Computed properties of Al3NP2 (I-4m2)

This crystal was built from In3NAs2 (I-4m2; itself made from InAs by substitution) by replacing In by Al, then replacing As by P.

The geometry is from PBE (VASP, 520 eV cutoff) under symmetry constraints. Single-point runs followed with the hybrid HSE06 (VASP). Values from the machine-learned potential SevenNet-l3i5 and r2SCAN (VASP) follow a separate relaxation.

Computing times, on virtual CPUs of a shared server
Method | k-points | One run
PBE (VASP) | 9×9×9 | 72 s on 1 CPU
r2SCAN (VASP) | 9×9×9 | 2.4 min on 1 CPU
HSE06 (VASP) | 5×5×5 | 2.3 min on 6 CPUs
SevenNet-l3i5 | n/a | under 1 s on 1 CPU
One run is the wall time to compute the 6-atom cell from scratch, at fixed geometry with those k-points, plus any analysis of its bands, orbitals and charges, which differs between methods.

The formation energy's elemental references include orthorhombic P. The hardness isn't simulated, but is estimated as 0.151 times the shear modulus, by Teter's empirical rule. In tests on known covalent crystals, that was typically within 20% of the measured hardness, and at times 50% off. It leaves out the hardening of real samples by alloying, dopants and other defects.

data_Al3NP2
_symmetry_space_group_name_H-M 'I-4m2'
_symmetry_Int_Tables_number 119
_cell_length_a 3.653
_cell_length_b 3.653
_cell_length_c 15.08
_cell_angle_alpha 90
_cell_angle_beta 90
_cell_angle_gamma 90
loop_
_atom_site_label
_atom_site_fract_x
_atom_site_fract_y
_atom_site_fract_z
N1 0 0 0
P1 0 0 0.3456
Al1 0.5 0 0.0585
Al2 0 0.5 0.25

Property | PBE | HSE06 | SevenNet-l3i5 | r2SCAN
Band gap (eV) | 0.83 | 1.60 | n/a | 1.25
Formation energy (eV/atom) | −0.659 | n/a | −0.693 | n/a
Volume per atom (Å³) | 16.77 | n/a | 16.35 | 16.45
Bulk modulus (GPa) | 104 | n/a | 92 | 115
Vickers hardness estimate (GPa) | 8.5 | n/a | 6.6 | 9.6
Shear modulus (GPa) | 56 | n/a | 44 | 64

In PBE the gap is direct; the valence edge is mainly P p.

At 0 K, PBE finds no imaginary vibration at the zone centre.